Orthorhombic NbGe2 from first principles

NbGe2 was derived from MoGe2 (Pnma) by replacing Mo by Nb.

How was it computed?
Structure relaxed by PBE in the program GPAW. Relaxed separately: the machine-learned potential MACE-MPA-0.

Computing times, on virtual CPUs of a shared server
Method | k-points | One run
PBE (GPAW) | 5×9×4 | 2.9 min on 4 CPUs
r2SCAN (VASP) | 5×9×4 | not given
MACE-MPA-0 | n/a | 1.1 s on 1 CPU
One run is the wall time to compute the 12-atom cell from scratch, at fixed geometry with those k-points, plus any analysis of its bands, orbitals and charges, which differs between methods.

The density of states is a broadened average over interpolated bands, and can be 20% or more from the value at the Fermi level itself.

What does the calculation predict?
Property | Method and value
Formation energy (eV/atom) | PBE gives −0.263, MACE-MPA-0 gives −0.286
Volume per atom (Å³) | PBE gives 17.26, MACE-MPA-0 gives 17.21
Bulk modulus (GPa) | MACE-MPA-0 gives 163
Density of states within 0.4 eV of E_F (states/eV per atom) | PBE gives 0.55

It has no band gap in PBE, and the states at the Fermi level are mainly Nb d.

What has been measured?
A sample of this composition has been made, with a cell that fits P6222 (Sato et al., 2023).

What is known of its stability?
At 0 K, MACE-MPA-0 finds no imaginary vibration in a supercell of 48 atoms.

Where are the atoms?
Orthorhombic, Pnma (No. 62), with a = 6.523 Å, b = 3.518 Å, c = 9.025 Å
Ge 4c (0.424, 1/4, 0.133), 4c (0.132, 3/4, 0.043)
Nb 4c (0.245, 3/4, 0.328)